SrRhBr6 (R-3m)

This crystal was derived from SrRhF6 (R-3m) by replacing F by Br.

How was it computed?
We optimised the atoms and lattice with plane-wave PBEsol in our DFT code, keeping the symmetry. We then ran r2SCAN (VASP) on the result. For comparison we relaxed it with the machine-learned potential SevenNet-0.

Computing times, on virtual CPUs of a shared AMD EPYC server
Method | k-points | One run
PBEsol (our DFT code) | 7×7×7 | 55 s on 1 CPU
r2SCAN (VASP) | 7×7×7 | not given
SevenNet-0 | n/a | under 1 s on 1 CPU
PBEsol+DMFT (w2dynamics) | 6×6×6 | not given
One run is the wall time to compute the 8-atom cell from scratch, at fixed geometry with those k-points, plus any analysis of its bands, orbitals and charges, which differs between methods. DMFT's k-points and times are for primitive cells, which can have fewer atoms, and one run covers its bands and all the iterations of its loop.

The cell's proportions changed by 42% as it relaxed. PBEsol often misses the gap of magnetic compounds like this one. The formation energy's elemental references include the Br2 molecule. Bulk SrRhBr6 was computed with parallel spins. At its relaxed geometry under PBEsol, the lower of two antiparallel starts ends about 15 meV per magnetic atom higher, and no other order was tried.

Where are the atoms?
The crystal is trigonal (R-3m). Its primitive cell in extended XYZ format, in Å:
8
Lattice="5.5164 3.1849 2.4794 -5.5164 3.1849 2.4794 0 -6.3698 2.4794" pbc="T T T"
Br 1.747 -1.008 5.132
Br -1.747 1.008 2.306
Br 0 2.017 5.132
Br 0 -2.017 2.306
Br -1.747 -1.008 5.132
Br 1.747 1.008 2.306
Sr 0 0 0
Rh 0 0 3.719

What does the calculation predict?
Formation energy (eV/atom): PBEsol gives −1.068, SevenNet-0 gives −1.111
Spin moment per atom (μB): PBEsol gives 0.12, r2SCAN gives 0.13
Volume per atom (Å³): PBEsol gives 32.67, SevenNet-0 gives 34.96
Bulk modulus (GPa): SevenNet-0 gives 13

It has no band gap in PBEsol, and the states at the Fermi level are mainly Br p and Rh d. The hybrid HSE06 in our DFT code has no result, as its electronic state failed the program's own checks. The hybrid HSE06 in the program VASP has no result, as it failed a test of convergence. Dynamical mean-field theory (PBEsol+DMFT in w2dynamics; U = 4.5 eV and J = 0.67 eV on Rh d; a static U of 3 eV on Br p) describes the paramagnet at 600 K. Such results depend on U and J, and some true Mott insulators stay metals. The paramagnet is a bad metal, in which d electrons of Rh scatter too strongly to form quasiparticles, so it has no mass enhancement. It has no large unscreened d moment.

What is known of its stability?
At 0 K, PBEsol finds almost no stiffness against one strain.